Relaxed structures: Pb3CdSeTe3

In Pb3CdSeTe3, a fraction x of the Pb atoms was replaced by Sn. Every composition used one cell of 16 atoms with 6 of these sites, and the atoms and the lattice relaxed.

Pb3CdSeTe3 (Pmmm), relaxed in PBEsol (GPAW):
{"group": "Pmmm", "cell": {"a": 4.405, "b": 6.273, "c": 8.775}, "sites": [["Cd", "1g", 0, 0.5, 0.5], ["Pb", "1e", 0, 0.5, 0], ["Pb", "2s", 0.5, 0, 0.2397], ["Se", "1a", 0, 0, 0], ["Te", "1c", 0, 0, 0.5], ["Te", "2t", 0.5, 0.5, 0.2676]]}

Sn2PbCdSeTe3 (Pmmm), relaxed in PBEsol (GPAW):
{"group": "Pmmm", "cell": {"a": 4.357, "b": 6.184, "c": 8.662}, "sites": [["Cd", "1g", 0, 0.5, 0.5], ["Pb", "1e", 0, 0.5, 0], ["Se", "1a", 0, 0, 0], ["Sn", "2s", 0.5, 0, 0.2403], ["Te", "1c", 0, 0, 0.5], ["Te", "2t", 0.5, 0.5, 0.2667]]}

Sn3CdSeTe3 (Pmmm), relaxed in PBEsol (GPAW):
{"group": "Pmmm", "cell": {"a": 4.343, "b": 6.15, "c": 8.587}, "sites": [["Cd", "1g", 0, 0.5, 0.5], ["Se", "1a", 0, 0, 0], ["Sn", "1e", 0, 0.5, 0], ["Sn", "2s", 0.5, 0, 0.2392], ["Te", "1c", 0, 0, 0.5], ["Te", "2t", 0.5, 0.5, 0.2606]]}
